Relaxed structures: Mg2HgZnS4

The Mg and Hg atoms of Mg2HgZnS4 were arranged in different patterns on the sites that they share. All patterns used one cell of 16 atoms with 6 of these sites, and the atoms and the lattice relaxed.

Mg2HgZnS4 (R3m), R3m order with 20% unlike pairs, relaxed in HSE06 (VASP):
{"group": "R3m", "cell": {"a": 4.006, "c": 39.285}, "sites": [["Hg", "3a", 0, 0, 0.75], ["Mg", "3a", 0, 0, 0.2511], ["Mg", "3a", 0, 0, 0.5013], ["S", "3a", 0, 0, 0.0577], ["S", "3a", 0, 0, 0.3135], ["S", "3a", 0, 0, 0.5637], ["S", "3a", 0, 0, 0.8147], ["Zn", "3a", 0, 0, 0.998]]}

Mg2HgZnS4 (R3m), R3m order with 20% unlike pairs, relaxed in PBEsol (VASP):
{"group": "R3m", "cell": {"a": 3.985, "c": 39.043}, "sites": [["Hg", "3a", 0, 0, 0.2503], ["Mg", "3a", 0, 0, 0.4989], ["Mg", "3a", 0, 0, 0.7486], ["S", "3a", 0, 0, 0.1857], ["S", "3a", 0, 0, 0.4362], ["S", "3a", 0, 0, 0.6858], ["S", "3a", 0, 0, 0.9427], ["Zn", "3a", 0, 0, 0.0019]]}

Mg2HgZnS4 (R3m), R3m order with 20% unlike pairs, relaxed in r2SCAN (VASP):
{"group": "R3m", "cell": {"a": 3.997, "c": 39.255}, "sites": [["Hg", "3a", 0, 0, 0.7501], ["Mg", "3a", 0, 0, 0.2512], ["Mg", "3a", 0, 0, 0.5014], ["S", "3a", 0, 0, 0.0571], ["S", "3a", 0, 0, 0.3136], ["S", "3a", 0, 0, 0.5638], ["S", "3a", 0, 0, 0.8149], ["Zn", "3a", 0, 0, 0.9979]]}

Mg2HgZnS4 (R3m), R3m order with 40% unlike pairs, relaxed in HSE06 (VASP):
{"group": "R3m", "cell": {"a": 4.007, "c": 39.285}, "sites": [["Hg", "3a", 0, 0, 0.5014], ["Mg", "3a", 0, 0, 0.2526], ["Mg", "3a", 0, 0, 0.7465], ["S", "3a", 0, 0, 0.0597], ["S", "3a", 0, 0, 0.315], ["S", "3a", 0, 0, 0.5661], ["S", "3a", 0, 0, 0.8087], ["Zn", "3a", 0, 0, 0]]}

Mg2HgZnS4 (R3m), R3m order with 40% unlike pairs, relaxed in PBEsol (VASP):
{"group": "R3m", "cell": {"a": 3.986, "c": 39.062}, "sites": [["Hg", "3a", 0, 0, 0.5016], ["Mg", "3a", 0, 0, 0.2527], ["Mg", "3a", 0, 0, 0.7463], ["S", "3a", 0, 0, 0.0593], ["S", "3a", 0, 0, 0.3155], ["S", "3a", 0, 0, 0.566], ["S", "3a", 0, 0, 0.8088], ["Zn", "3a", 0, 0, 0.9998]]}

Mg2HgZnS4 (R3m), R3m order with 40% unlike pairs, relaxed in r2SCAN (VASP):
{"group": "R3m", "cell": {"a": 3.997, "c": 39.278}, "sites": [["Hg", "3a", 0, 0, 0.5018], ["Mg", "3a", 0, 0, 0.2528], ["Mg", "3a", 0, 0, 0.7462], ["S", "3a", 0, 0, 0.0594], ["S", "3a", 0, 0, 0.3152], ["S", "3a", 0, 0, 0.5664], ["S", "3a", 0, 0, 0.8083], ["Zn", "3a", 0, 0, 0]]}

Mg2HgZnS4 (R3m), R3m order with 30% unlike pairs, relaxed in HSE06 (VASP):
{"group": "R3m", "cell": {"a": 4.004, "c": 78.685}, "sites": [["Hg", "3a", 0, 0, 0.2488], ["Hg", "3a", 0, 0, 0.3741], ["Mg", "3a", 0, 0, 0.1263], ["Mg", "3a", 0, 0, 0.6262], ["Mg", "3a", 0, 0, 0.7515], ["Mg", "3a", 0, 0, 0.8732], ["S", "3a", 0, 0, 0.0952], ["S", "3a", 0, 0, 0.2165], ["S", "3a", 0, 0, 0.3418], ["S", "3a", 0, 0, 0.4698], ["S", "3a", 0, 0, 0.5952], ["S", "3a", 0, 0, 0.7205], ["S", "3a", 0, 0, 0.8421], ["S", "3a", 0, 0, 0.9697], ["Zn", "3a", 0, 0, 0.4996], ["Zn", "3a", 0, 0, 0.9995]]}

Mg2HgZnS4 (R3m), R3m order with 30% unlike pairs, relaxed in PBEsol (VASP):
{"group": "R3m", "cell": {"a": 3.982, "c": 78.285}, "sites": [["Hg", "3a", 0, 0, 0.6262], ["Hg", "3a", 0, 0, 0.7513], ["Mg", "3a", 0, 0, 0.1268], ["Mg", "3a", 0, 0, 0.2486], ["Mg", "3a", 0, 0, 0.3737], ["Mg", "3a", 0, 0, 0.8736], ["S", "3a", 0, 0, 0.0301], ["S", "3a", 0, 0, 0.1581], ["S", "3a", 0, 0, 0.2798], ["S", "3a", 0, 0, 0.4048], ["S", "3a", 0, 0, 0.5299], ["S", "3a", 0, 0, 0.6584], ["S", "3a", 0, 0, 0.7834], ["S", "3a", 0, 0, 0.9048], ["Zn", "3a", 0, 0, 0.0004], ["Zn", "3a", 0, 0, 0.5003]]}

Mg2HgZnS4 (R3m), R3m order with 30% unlike pairs, relaxed in r2SCAN (VASP):
{"group": "R3m", "cell": {"a": 3.993, "c": 78.701}, "sites": [["Hg", "3a", 0, 0, 0.6262], ["Hg", "3a", 0, 0, 0.7514], ["Mg", "3a", 0, 0, 0.1269], ["Mg", "3a", 0, 0, 0.2484], ["Mg", "3a", 0, 0, 0.3737], ["Mg", "3a", 0, 0, 0.8736], ["S", "3a", 0, 0, 0.0302], ["S", "3a", 0, 0, 0.158], ["S", "3a", 0, 0, 0.2793], ["S", "3a", 0, 0, 0.4046], ["S", "3a", 0, 0, 0.53], ["S", "3a", 0, 0, 0.6584], ["S", "3a", 0, 0, 0.7837], ["S", "3a", 0, 0, 0.9046], ["Zn", "3a", 0, 0, 0.0005], ["Zn", "3a", 0, 0, 0.5004]]}

Mg2HgZnS4 (R3m), R3m order with 10% unlike pairs, relaxed in HSE06 (VASP):
{"group": "R3m", "cell": {"a": 4.001, "c": 78.827}, "sites": [["Hg", "3a", 0, 0, 0.3723], ["Hg", "3a", 0, 0, 0.7508], ["Mg", "3a", 0, 0, 0.1281], ["Mg", "3a", 0, 0, 0.2496], ["Mg", "3a", 0, 0, 0.6244], ["Mg", "3a", 0, 0, 0.8749], ["S", "3a", 0, 0, 0.0971], ["S", "3a", 0, 0, 0.2186], ["S", "3a", 0, 0, 0.34], ["S", "3a", 0, 0, 0.4715], ["S", "3a", 0, 0, 0.5934], ["S", "3a", 0, 0, 0.7187], ["S", "3a", 0, 0, 0.8438], ["S", "3a", 0, 0, 0.9679], ["Zn", "3a", 0, 0, 0.5013], ["Zn", "3a", 0, 0, 0.9977]]}

Mg2HgZnS4 (R3m), R3m order with 10% unlike pairs, relaxed in PBEsol (VASP):
{"group": "R3m", "cell": {"a": 3.977, "c": 78.495}, "sites": [["Hg", "3a", 0, 0, 0.3721], ["Hg", "3a", 0, 0, 0.7506], ["Mg", "3a", 0, 0, 0.1281], ["Mg", "3a", 0, 0, 0.2496], ["Mg", "3a", 0, 0, 0.6247], ["Mg", "3a", 0, 0, 0.8746], ["S", "3a", 0, 0, 0.097], ["S", "3a", 0, 0, 0.2185], ["S", "3a", 0, 0, 0.3399], ["S", "3a", 0, 0, 0.4717], ["S", "3a", 0, 0, 0.5936], ["S", "3a", 0, 0, 0.7187], ["S", "3a", 0, 0, 0.8435], ["S", "3a", 0, 0, 0.9683], ["Zn", "3a", 0, 0, 0.5012], ["Zn", "3a", 0, 0, 0.998]]}

Mg2HgZnS4 (R3m), R3m order with 10% unlike pairs, relaxed in r2SCAN (VASP):
{"group": "R3m", "cell": {"a": 3.989, "c": 78.901}, "sites": [["Hg", "3a", 0, 0, 0.3719], ["Hg", "3a", 0, 0, 0.7507], ["Mg", "3a", 0, 0, 0.1284], ["Mg", "3a", 0, 0, 0.2496], ["Mg", "3a", 0, 0, 0.6244], ["Mg", "3a", 0, 0, 0.8748], ["S", "3a", 0, 0, 0.0975], ["S", "3a", 0, 0, 0.2186], ["S", "3a", 0, 0, 0.3396], ["S", "3a", 0, 0, 0.4718], ["S", "3a", 0, 0, 0.5934], ["S", "3a", 0, 0, 0.7187], ["S", "3a", 0, 0, 0.8438], ["S", "3a", 0, 0, 0.9679], ["Zn", "3a", 0, 0, 0.5014], ["Zn", "3a", 0, 0, 0.9976]]}
